Computed properties of NbReMoP3 (P-6)

This crystal was derived from NbWMoP3 (P-6; itself made from MoP by substitution) by replacing W by Re.

Structure relaxed by PBEsol in a DFT program. Relaxed separately: the machine-learned potential PET-MAD-S 1.6.

Computing times, on virtual CPUs of a shared Intel Xeon (Granite Rapids) server
Method | k-points | One run
PBEsol | 7×7×11 | 44 s on 1 CPU
r2SCAN | 7×7×11 | 28 s on 1 CPU
PET-MAD-S 1.6 | n/a | under 1 s on 1 CPU
One run is the wall time to compute the 6-atom cell from scratch, at fixed geometry with those k-points, plus any analysis of its bands, orbitals and charges, which differs between methods.

The formation energy's elemental references include orthorhombic P. The plasma energy is the unscreened one, from the bands' slopes on the Fermi surface, which was sampled on a fine grid of its own, and not on the k-mesh. It is not the plasmon's energy, which is shifted by transitions between bands. Among metals that have been measured, Drude fits to optical data mostly come within 10% of such values for simple and noble metals. They are up to about 40% lower for transition metals and their compounds, and lower still for strongly correlated ones. The mean over directions is a root mean square, and can be far from the value in any one direction: here the values in the basal plane and along c differ by a factor of up to 1.7. Spin-orbit coupling can matter with Re: in tests on metals with 5d elements, it lowered the plasma energy by 5% typically and 17% at most. The resistivity is only the part that phonons cause in a perfect, ordered crystal, by the Boltzmann equation with harmonic phonons and no thermal expansion. In tests, half of 39 compounds measured 1.2 to 2 times PBEsol's, in part from their defects. A third measured more, carbides often several times as much, and a few somewhat less. Spin-orbit coupling is left out, and can matter with Re: in tests with Ta, W, Re, Ir and Pt, leaving it out put the resistivity 4 to 36% low. The mean over directions is the inverse of the mean conductivity, and is near a polycrystal's value.

data_NbReMoP3
_symmetry_space_group_name_H-M 'P-6'
_symmetry_Int_Tables_number 174
_cell_length_a 5.608
_cell_length_b 5.608
_cell_length_c 3.176
_cell_angle_alpha 90
_cell_angle_beta 90
_cell_angle_gamma 120
loop_
_atom_site_label
_atom_site_fract_x
_atom_site_fract_y
_atom_site_fract_z
P1 0.3321 0.3258 0.5
Nb1 0.3333 0.6667 0
Mo1 0.6667 0.3333 0
Re1 0 0 0

Method | Formation energy (eV/atom) | Volume per atom (Å³) | Resistivity from phonons at 300 K (mean over directions), in μΩ cm | Drude plasma energy (mean over directions), in eV
PBEsol | −0.738 | 14.42 | 28.9 | 3.44
PET-MAD-S 1.6 | −0.665 | 14.69 | n/a | n/a

It has no band gap in PBEsol, and the states at the Fermi level are mainly Nb d, Mo d and Re d.

At 0 K, PBEsol finds no imaginary vibration in a supercell of 72 atoms.